Relaxed structures: W2MoSi6

In W2MoSi6, one Si atom in 18 (next to 3 Mo, 5 Si and 2 W) was replaced by Ge or In. All runs used one cell of 27 atoms, in which the atoms and the lattice relaxed.

Ge substituting for Si (next to 3 Mo, 5 Si and 2 W) in W2MoSi6 (Fmmm), 1 in 18, relaxed in r2SCAN (VASP):
{"group": "Fmm2", "cell": {"a": 13.647, "b": 13.651, "c": 7.829}, "sites": [["Ge", "4a", 0, 0, 0.6674], ["Mo", "4a", 0, 0, 0.003], ["Mo", "8d", 0.1675, 0, 0.4989], ["Si", "4a", 0, 0, 0.3331], ["Si", "8c", 0, 0.1662, 0.165], ["Si", "8c", 0, 0.1685, 0.8361], ["Si", "8d", 0.1664, 0, 0.1648], ["Si", "8d", 0.1688, 0, 0.8365], ["Si", "16e", 0.1666, 0.1664, 0.6646], ["Si", "16e", 0.1668, 0.1666, 0.3347], ["W", "8c", 0, 0.1674, 0.4988], ["W", "16e", 0.1667, 0.1664, 0.9997]]}

Ge substituting for Si (next to 3 Mo, 5 Si and 2 W) in W2MoSi6 (Fmmm), 1 in 18, relaxed in PBEsol (VASP):
{"group": "Fmm2", "cell": {"a": 13.603, "b": 13.607, "c": 7.838}, "sites": [["Ge", "4a", 0, 0, 0.6676], ["Mo", "4a", 0, 0, 0.003], ["Mo", "8d", 0.1675, 0, 0.4989], ["Si", "4a", 0, 0, 0.333], ["Si", "8c", 0, 0.1662, 0.1652], ["Si", "8c", 0, 0.1682, 0.8359], ["Si", "8d", 0.1664, 0, 0.1651], ["Si", "8d", 0.1686, 0, 0.8362], ["Si", "16e", 0.1666, 0.1663, 0.6649], ["Si", "16e", 0.1668, 0.1665, 0.3345], ["W", "8c", 0, 0.1673, 0.4989], ["W", "16e", 0.1667, 0.1664, 0.9997]]}

In substituting for Si (next to 3 Mo, 5 Si and 2 W) in W2MoSi6 (Fmmm), 1 in 18, relaxed in r2SCAN (VASP):
{"group": "Fmm2", "cell": {"a": 13.697, "b": 13.711, "c": 7.911}, "sites": [["In", "4a", 0, 0, 0.3268], ["Mo", "4a", 0, 0, 0.9868], ["Mo", "8d", 0.1711, 0, 0.5054], ["Si", "4a", 0, 0, 0.6658], ["Si", "8c", 0, 0.1659, 0.8342], ["Si", "8c", 0, 0.1702, 0.1621], ["Si", "8d", 0.1662, 0, 0.8344], ["Si", "8d", 0.1708, 0, 0.1613], ["Si", "16e", 0.1658, 0.1656, 0.3364], ["Si", "16e", 0.1673, 0.1671, 0.6667], ["W", "8c", 0, 0.1713, 0.5056], ["W", "16e", 0.1672, 0.1669, 0.0005]]}

In substituting for Si (next to 3 Mo, 5 Si and 2 W) in W2MoSi6 (Fmmm), 1 in 18, relaxed in PBEsol (VASP):
{"group": "Fmm2", "cell": {"a": 13.65, "b": 13.663, "c": 7.917}, "sites": [["In", "4a", 0, 0, 0.3271], ["Mo", "4a", 0, 0, 0.9872], ["Mo", "8d", 0.171, 0, 0.5052], ["Si", "4a", 0, 0, 0.6655], ["Si", "8c", 0, 0.1659, 0.834], ["Si", "8c", 0, 0.1699, 0.1625], ["Si", "8d", 0.1662, 0, 0.834], ["Si", "8d", 0.1705, 0, 0.1618], ["Si", "16e", 0.1658, 0.1656, 0.3361], ["Si", "16e", 0.1673, 0.167, 0.6669], ["W", "8c", 0, 0.1712, 0.5054], ["W", "16e", 0.1672, 0.1669, 0.0005]]}
